Relaxed structures: IrO2

In IrO2, one Ir atom in 8 was replaced by Cr, Fe or Ta. All runs used one cell of 24 atoms, in which the atoms and the lattice relaxed.

Cr substituting for Ir in IrO2 (P42/mnm), 1 in 8, spin-polarized, relaxed in r2SCAN:
{"group": "Immm", "cell": {"a": 6.336, "b": 6.347, "c": 12.541}, "sites": [["Cr", "2d", 0, 0.5, 0], ["Ir", "2b", 0, 0.5, 0.5], ["Ir", "4i", 0, 0, 0.1238], ["Ir", "4i", 0, 0, 0.3747], ["Ir", "4j", 0, 0.5, 0.2476], ["O", "4g", 0, 0.1938, 0], ["O", "4h", 0, 0.1921, 0.5], ["O", "8l", 0, 0.1919, 0.2493], ["O", "8m", 0.1919, 0.5, 0.122], ["O", "8m", 0.1923, 0.5, 0.3748]]}

Cr substituting for Ir in IrO2 (P42/mnm), 1 in 8, spin-polarized, relaxed in PBEsol (doubtful):
{"group": "Immm", "cell": {"a": 6.314, "b": 6.316, "c": 12.492}, "sites": [["Cr", "2d", 0, 0.5, 0], ["Ir", "2b", 0, 0.5, 0.5], ["Ir", "4i", 0, 0, 0.124], ["Ir", "4i", 0, 0, 0.3751], ["Ir", "4j", 0, 0.5, 0.2474], ["O", "4g", 0, 0.196, 0], ["O", "4h", 0, 0.192, 0.5], ["O", "8l", 0, 0.1919, 0.2493], ["O", "8m", 0.1901, 0.5, 0.1208], ["O", "8m", 0.1918, 0.5, 0.3746]]}

Fe substituting for Ir in IrO2 (P42/mnm), 1 in 8, spin-polarized, relaxed in r2SCAN:
{"group": "Immm", "cell": {"a": 6.347, "b": 6.362, "c": 12.582}, "sites": [["Fe", "2d", 0, 0.5, 0], ["Ir", "2b", 0, 0.5, 0.5], ["Ir", "4i", 0, 0, 0.1235], ["Ir", "4i", 0, 0, 0.374], ["Ir", "4j", 0, 0.5, 0.2488], ["O", "4g", 0, 0.1905, 0], ["O", "4h", 0, 0.1913, 0.5], ["O", "8l", 0, 0.1919, 0.2497], ["O", "8m", 0.1929, 0.5, 0.3751], ["O", "8m", 0.1936, 0.5, 0.1252]]}

Fe substituting for Ir in IrO2 (P42/mnm), 1 in 8, spin-polarized, relaxed in PBEsol (doubtful):
{"group": "Immm", "cell": {"a": 6.284, "b": 6.3, "c": 12.466}, "sites": [["Fe", "2d", 0, 0.5, 0], ["Ir", "2b", 0, 0.5, 0.5], ["Ir", "4i", 0, 0, 0.1239], ["Ir", "4i", 0, 0, 0.3757], ["Ir", "4j", 0, 0.5, 0.2463], ["O", "4g", 0, 0.1982, 0], ["O", "4h", 0, 0.1924, 0.5], ["O", "8l", 0, 0.192, 0.2492], ["O", "8m", 0.1885, 0.5, 0.12], ["O", "8m", 0.1913, 0.5, 0.3741]]}

Ta substituting for Ir in IrO2 (P42/mnm), 1 in 8, relaxed in r2SCAN:
{"group": "Immm", "cell": {"a": 6.39, "b": 6.443, "c": 12.596}, "sites": [["Ir", "2b", 0, 0.5, 0.5], ["Ir", "4i", 0, 0, 0.1253], ["Ir", "4i", 0, 0, 0.3737], ["Ir", "4j", 0, 0.5, 0.2509], ["O", "4e", 0.1925, 0, 0], ["O", "4f", 0.191, 0, 0.5], ["O", "8l", 0, 0.3066, 0.122], ["O", "8l", 0, 0.307, 0.3757], ["O", "8m", 0.1926, 0, 0.2491], ["Ta", "2d", 0, 0.5, 0]]}

Ta substituting for Ir in IrO2 (P42/mnm), 1 in 8, relaxed in PBEsol:
{"group": "Immm", "cell": {"a": 6.372, "b": 6.421, "c": 12.556}, "sites": [["Ir", "2b", 0, 0.5, 0.5], ["Ir", "4i", 0, 0, 0.1254], ["Ir", "4i", 0, 0, 0.3738], ["Ir", "4j", 0, 0.5, 0.2506], ["O", "4e", 0.1922, 0, 0], ["O", "4f", 0.19, 0, 0.5], ["O", "8l", 0, 0.3058, 0.1224], ["O", "8l", 0, 0.307, 0.3756], ["O", "8m", 0.1925, 0, 0.2492], ["Ta", "2d", 0, 0.5, 0]]}
